Relaxed structures: AlBN2

Films of AlBN2 with (11-20) faces were cut to different thicknesses. Each has the bulk's composition, and bare surfaces. Indices refer to the conventional cell of the ordered crystal (R3m). On the cubic axes of the simpler crystal in which B and Al aren't told apart, (11-20) is of the type {110}. The in-plane lattice was held at the bulk's, and all atoms relaxed.

The (11-20) surface of AlBN2 (R3m), 4.3 Å film, relaxed in HSE06 (VASP):
12
Lattice="4.9309 -0.0048 0 -1.6327 4.6425 0 0 0 15.8472" pbc="T T F"
N 0.614 2.841 6.397
Al 0.872 4.605 6.527
N 4.133 0.733 6.641
B -0.603 2.193 6.796
B -0.003 0.066 7.924
N 1.447 0.539 7.924
Al 1.632 2.342 7.924
N 3.392 2.979 7.924
B -0.603 2.193 9.051
N 4.133 0.733 9.206
Al 0.872 4.605 9.32
N 0.614 2.841 9.45

The (11-20) surface of AlBN2 (R3m), 5.7 Å film, relaxed in HSE06 (VASP):
16
Lattice="4.9309 -0.0048 0 -1.6327 4.6425 0 0 0 17.2708" pbc="T T F"
N 0.581 2.827 6.288
Al 1.006 4.53 6.506
N 4.158 0.799 6.712
B -0.679 2.291 6.743
B -1.45 4.564 7.339
N 3.218 3.103 7.358
N 1.503 0.466 7.829
Al 1.575 2.296 7.752
N 0.686 2.787 9.442
Al 0.758 4.617 9.519
N 4.034 0.781 9.912
B -0.634 2.242 9.932
B -1.496 4.612 10.528
N 3.342 3.12 10.559
Al 1.822 2.209 10.765
N 1.397 0.506 10.983

The (11-20) surface of AlBN2 (R3m), 7.1 Å film, relaxed in HSE06 (VASP):
20
Lattice="4.9309 -0.0048 0 -1.6327 4.6425 0 0 0 18.6943" pbc="T T F"
N 0.581 2.822 6.376
Al 0.879 4.575 6.528
N 4.108 0.727 6.784
B -0.619 2.203 6.904
Al 1.647 2.328 7.823
N 1.468 0.532 7.872
B 0.021 0.068 7.968
N 3.412 2.956 7.961
Al 2.452 0.026 9.347
N 4.252 0.611 9.347
B -0.739 2.351 9.347
N 0.714 2.847 9.347
B 0.021 0.068 10.727
N 3.412 2.956 10.733
N 1.468 0.532 10.822
Al 1.647 2.328 10.872
B -0.619 2.203 11.79
N 4.108 0.727 11.91
Al 0.879 4.575 12.167
N 0.581 2.822 12.318

The (11-20) surface of AlBN2 (R3m), 8.5 Å film, relaxed in HSE06 (VASP):
24
Lattice="4.9309 -0.0048 0 -1.6327 4.6425 0 0 0 20.1179" pbc="T T F"
N 0.558 2.814 6.364
Al 0.875 4.563 6.531
N 4.091 0.725 6.837
B -0.639 2.212 6.925
Al 1.64 2.318 7.795
N 1.466 0.525 7.872
B 0.026 0.047 7.977
N 3.392 2.97 7.951
Al 2.474 0.025 9.338
N 0.713 2.853 9.309
N 4.264 0.617 9.422
B -0.728 2.357 9.411
B 0.088 0.036 10.707
N 3.447 2.938 10.696
N 1.53 0.532 10.809
Al 1.658 2.346 10.78
B -0.79 2.368 12.141
N 4.208 0.649 12.167
N 0.649 2.846 12.246
Al 0.823 4.639 12.323
B -1.456 4.533 13.193
N 3.275 3.047 13.281
Al 1.691 2.242 13.587
N 1.375 0.493 13.754
